Relaxed structures: Zr4NbZn3

In Zr4NbZn3, one Nb atom in 4 was replaced by V, Cr or Ta. All runs used one cell of 32 atoms, in which the atoms and the lattice relaxed.

Zr4NbZn3 (P4/mmm), relaxed in r2SCAN:
{"group": "P4/mmm", "cell": {"a": 3.394, "c": 13.158}, "sites": [["Nb", "1c", 0.5, 0.5, 0], ["Zn", "1d", 0.5, 0.5, 0.5], ["Zn", "2h", 0.5, 0.5, 0.2523], ["Zr", "2g", 0, 0, 0.1273], ["Zr", "2g", 0, 0, 0.3763]]}

Zr4NbZn3 (P4/mmm), relaxed in HSE06:
{"group": "P4/mmm", "cell": {"a": 3.382, "c": 13.353}, "sites": [["Nb", "1c", 0.5, 0.5, 0], ["Zn", "1d", 0.5, 0.5, 0.5], ["Zn", "2h", 0.5, 0.5, 0.2525], ["Zr", "2g", 0, 0, 0.1256], ["Zr", "2g", 0, 0, 0.376]]}

Zr4NbZn3 (P4/mmm), relaxed in HSE03:
{"group": "P4/mmm", "cell": {"a": 3.389, "c": 13.32}, "sites": [["Nb", "1c", 0.5, 0.5, 0], ["Zn", "1d", 0.5, 0.5, 0.5], ["Zn", "2h", 0.5, 0.5, 0.2522], ["Zr", "2g", 0, 0, 0.1255], ["Zr", "2g", 0, 0, 0.376]]}

V substituting for Nb in Zr4NbZn3 (P4/mmm), 1 in 4, spin-polarized, relaxed in r2SCAN:
{"group": "I4/mmm", "cell": {"a": 6.738, "c": 26.649}, "sites": [["Nb", "2a", 0, 0, 0], ["Nb", "4c", 0, 0.5, 0], ["V", "2b", 0, 0, 0.5], ["Zn", "4d", 0, 0.5, 0.25], ["Zn", "4e", 0, 0, 0.1248], ["Zn", "4e", 0, 0, 0.2505], ["Zn", "4e", 0, 0, 0.3721], ["Zn", "8g", 0, 0.5, 0.1264], ["Zr", "16m", 0.2474, 0.2474, 0.4359], ["Zr", "16m", 0.2491, 0.2491, 0.1883]]}

V substituting for Nb in Zr4NbZn3 (P4/mmm), 1 in 4, spin-polarized, relaxed in PBEsol:
{"group": "I4/mmm", "cell": {"a": 6.715, "c": 25.884}, "sites": [["Nb", "2a", 0, 0, 0], ["Nb", "4c", 0, 0.5, 0], ["V", "2b", 0, 0, 0.5], ["Zn", "4d", 0, 0.5, 0.25], ["Zn", "4e", 0, 0, 0.1248], ["Zn", "4e", 0, 0, 0.2501], ["Zn", "4e", 0, 0, 0.3739], ["Zn", "8g", 0, 0.5, 0.1255], ["Zr", "16m", 0.2475, 0.2475, 0.437], ["Zr", "16m", 0.2499, 0.2499, 0.1878]]}

Cr substituting for Nb in Zr4NbZn3 (P4/mmm), 1 in 4, relaxed in r2SCAN:
{"group": "I4/mmm", "cell": {"a": 6.74, "c": 26.395}, "sites": [["Cr", "2b", 0, 0, 0.5], ["Nb", "2a", 0, 0, 0], ["Nb", "4c", 0, 0.5, 0], ["Zn", "4d", 0, 0.5, 0.25], ["Zn", "4e", 0, 0, 0.1223], ["Zn", "4e", 0, 0, 0.2514], ["Zn", "4e", 0, 0, 0.3712], ["Zn", "8g", 0, 0.5, 0.1253], ["Zr", "16m", 0.2426, 0.2426, 0.438], ["Zr", "16m", 0.2477, 0.2477, 0.1877]]}

Cr substituting for Nb in Zr4NbZn3 (P4/mmm), 1 in 4, relaxed in PBEsol:
{"group": "I4/mmm", "cell": {"a": 6.7, "c": 25.874}, "sites": [["Cr", "2b", 0, 0, 0.5], ["Nb", "2a", 0, 0, 0], ["Nb", "4c", 0, 0.5, 0], ["Zn", "4d", 0, 0.5, 0.25], ["Zn", "4e", 0, 0, 0.1223], ["Zn", "4e", 0, 0, 0.2514], ["Zn", "4e", 0, 0, 0.3716], ["Zn", "8g", 0, 0.5, 0.1251], ["Zr", "16m", 0.2434, 0.2434, 0.4379], ["Zr", "16m", 0.2478, 0.2478, 0.1876]]}

Ta substituting for Nb in Zr4NbZn3 (P4/mmm), 1 in 4, relaxed in r2SCAN:
{"group": "I4/mmm", "cell": {"a": 6.775, "c": 26.44}, "sites": [["Nb", "2a", 0, 0, 0], ["Nb", "4c", 0, 0.5, 0], ["Ta", "2b", 0, 0, 0.5], ["Zn", "4d", 0, 0.5, 0.25], ["Zn", "4e", 0, 0, 0.1272], ["Zn", "4e", 0, 0, 0.2495], ["Zn", "4e", 0, 0, 0.3746], ["Zn", "8g", 0, 0.5, 0.1264], ["Zr", "16m", 0.2492, 0.2492, 0.0638], ["Zr", "16m", 0.2493, 0.2493, 0.3118]]}

Ta substituting for Nb in Zr4NbZn3 (P4/mmm), 1 in 4, relaxed in PBEsol:
{"group": "I4/mmm", "cell": {"a": 6.744, "c": 25.829}, "sites": [["Nb", "2a", 0, 0, 0], ["Nb", "4c", 0, 0.5, 0], ["Ta", "2b", 0, 0, 0.5], ["Zn", "4d", 0, 0.5, 0.25], ["Zn", "4e", 0, 0, 0.1268], ["Zn", "4e", 0, 0, 0.2495], ["Zn", "4e", 0, 0, 0.3748], ["Zn", "8g", 0, 0.5, 0.126], ["Zr", "16m", 0.2492, 0.2492, 0.0638], ["Zr", "16m", 0.2493, 0.2493, 0.3119]]}

Ta substituting for Nb in Zr4NbZn3 (P4/mmm), 1 in 4, relaxed in HSE06:
{"group": "I4/mmm", "cell": {"a": 6.747, "c": 26.875}, "sites": [["Nb", "2a", 0, 0, 0], ["Nb", "4c", 0, 0.5, 0], ["Ta", "2b", 0, 0, 0.5], ["Zn", "4d", 0, 0.5, 0.25], ["Zn", "4e", 0, 0, 0.1277], ["Zn", "4e", 0, 0, 0.2495], ["Zn", "4e", 0, 0, 0.3745], ["Zn", "8g", 0, 0.5, 0.1266], ["Zr", "16m", 0.2487, 0.2487, 0.0632], ["Zr", "16m", 0.2492, 0.2492, 0.3119]]}

Ta substituting for Nb in Zr4NbZn3 (P4/mmm), 1 in 4, relaxed in HSE03:
{"group": "I4/mmm", "cell": {"a": 6.762, "c": 26.781}, "sites": [["Nb", "2b", 0, 0, 0.5], ["Nb", "4c", 0, 0.5, 0], ["Ta", "2a", 0, 0, 0], ["Zn", "4d", 0, 0.5, 0.25], ["Zn", "4e", 0, 0, 0.1253], ["Zn", "4e", 0, 0, 0.2505], ["Zn", "4e", 0, 0, 0.3726], ["Zn", "8g", 0, 0.5, 0.1264], ["Zr", "16m", 0.2488, 0.2488, 0.4369], ["Zr", "16m", 0.2492, 0.2492, 0.1881]]}
